Relaxed structures: Mn3Al

Films of Mn3Al with (110) faces were cut to different thicknesses. Each has the bulk's composition, and bare surfaces. The in-plane lattice was held at the bulk's, and all atoms relaxed.

Mn3Al (Fm-3m), spin-polarized, not the ground state, relaxed in PBE (GPAW):
{"group": "Fm-3m", "cell": {"a": 5.717}, "sites": [["Al", "4b", 0, 0, 0.5], ["Mn", "4a", 0, 0, 0], ["Mn", "8c", 0.25, 0.25, 0.25]]}

The (110) surface of Mn3Al (Fm-3m), 4.0 Å film, spin-polarized, not the ground state, relaxed in PBE (GPAW) (doubtful):
8
Lattice="4.0426 0 0 0 5.7171 0 0 0 15.0194" pbc="T T F"
Al 2.021 0 6.106
Mn 0 1.493 6.521
Mn 0 4.224 6.521
Mn 2.021 2.859 6.71
Mn 0 0 8.309
Mn 2.021 1.365 8.498
Mn 2.021 4.352 8.498
Al 0 2.859 8.914

The (110) surface of Mn3Al (Fm-3m), 6.1 Å film, spin-polarized, not the ground state, relaxed in PBE (GPAW) (doubtful):
12
Lattice="4.0426 0 0 0 5.7171 0 0 0 17.0388" pbc="T T F"
Al 2.021 0 6.171
Mn 0 1.457 6.432
Mn 0 4.261 6.432
Mn 2.021 2.859 6.652
Mn 0 0 8.519
Mn 2.021 1.312 8.519
Al 0 2.859 8.519
Mn 2.021 4.405 8.519
Mn 2.021 2.859 10.387
Mn 0 1.457 10.607
Mn 0 4.261 10.607
Al 2.021 0 10.867

The (110) surface of Mn3Al (Fm-3m), 8.1 Å film, spin-polarized, not the ground state, relaxed in PBE (GPAW) (doubtful):
16
Lattice="4.0426 0 0 0 5.7171 0 0 0 19.0582" pbc="T T F"
Al 2.021 0 6.308
Mn 0 1.497 6.389
Mn 0 4.22 6.389
Mn 2.021 2.859 6.671
Mn 0 0 8.494
Mn 2.021 1.397 8.498
Al 0 2.859 8.539
Mn 2.021 4.32 8.498
Al 2.021 0 10.519
Mn 0 1.462 10.56
Mn 2.021 2.859 10.564
Mn 0 4.255 10.56
Mn 0 0 12.388
Mn 2.021 1.361 12.67
Mn 2.021 4.356 12.67
Al 0 2.859 12.75
